Relaxed structures: ZrO2

A uniaxial stress strained ZrO2 along [110]. Positive strain is tensile. The atoms and the rest of the lattice relaxed, so that the only stress is the imposed one.

ZrO2 (P42/nmc), -0.5% uniaxial strain along [110], relaxed in PBE:
{"group": "Ccce", "origin": 2, "cell": {"a": 5.095, "b": 5.128, "c": 5.287}, "sites": [["O", "8h", 0.25, 0, 0.057], ["Zr", "4b", 0, 0.25, 0.75]]}

ZrO2 (P42/nmc), +0.5% uniaxial strain along [110], relaxed in PBE:
{"group": "Ccce", "origin": 2, "cell": {"a": 5.114, "b": 5.147, "c": 5.279}, "sites": [["O", "8h", 0.25, 0, 0.4424], ["Zr", "4b", 0, 0.25, 0.75]]}

ZrO2 (P42/nmc), +1% uniaxial strain along [110], relaxed in PBE:
{"group": "Ccce", "origin": 2, "cell": {"a": 5.107, "b": 5.172, "c": 5.276}, "sites": [["O", "8h", 0.25, 0, 0.4421], ["Zr", "4b", 0, 0.25, 0.75]]}

ZrO2 (P42/nmc), +1% uniaxial strain along [110], other dimensions held, relaxed in PBE:
{"group": "Ccce", "origin": 2, "cell": {"a": 5.121, "b": 5.172, "c": 5.283}, "sites": [["O", "8h", 0.25, 0, 0.4413], ["Zr", "4b", 0, 0.25, 0.75]]}
